Relaxed structures: AlN

In AlN, one Al atom in 16 was replaced by Mg, Ga or In. All runs used one cell of 32 atoms, in which the atoms and the lattice relaxed.

Mg substituting for Al in AlN (P63/mmc), 1 in 16, spin-polarized, relaxed in PBEsol (VASP):
{"group": "P-6m2", "cell": {"a": 6.617, "c": 8.354}, "sites": [["Al", "1b", 0, 0, 0.5], ["Al", "2i", "2/3", "1/3", 0.2507], ["Al", "3j", 0.0022, 0.5011, 0], ["Al", "3k", 0.0013, 0.5007, 0.5], ["Al", "6n", 0.1663, 0.3327, 0.2463], ["Mg", "1a", 0, 0, 0], ["N", "1e", "2/3", "1/3", 0], ["N", "1f", "2/3", "1/3", 0.5], ["N", "2g", 0, 0, 0.2585], ["N", "3j", 0.1745, 0.349, 0], ["N", "3k", 0.1678, 0.3355, 0.5], ["N", "6n", 0.5007, 0.0014, 0.2516]]}

In substituting for Al in AlN (P63/mmc), 1 in 16, relaxed in PBEsol (VASP):
{"group": "P-6m2", "cell": {"a": 6.656, "c": 8.426}, "sites": [["Al", "1b", 0, 0, 0.5], ["Al", "2i", "2/3", "1/3", 0.2525], ["Al", "3j", 0.5003, 0.0007, 0], ["Al", "3k", 0.5008, 0.0016, 0.5], ["Al", "6n", 0.1691, 0.3382, 0.256], ["In", "1a", 0, 0, 0], ["N", "1e", "2/3", "1/3", 0], ["N", "1f", "2/3", "1/3", 0.5], ["N", "2g", 0, 0, 0.2649], ["N", "3j", 0.1792, 0.3583, 0], ["N", "3k", 0.1687, 0.3374, 0.5], ["N", "6n", 0.5011, 0.0022, 0.2526]]}
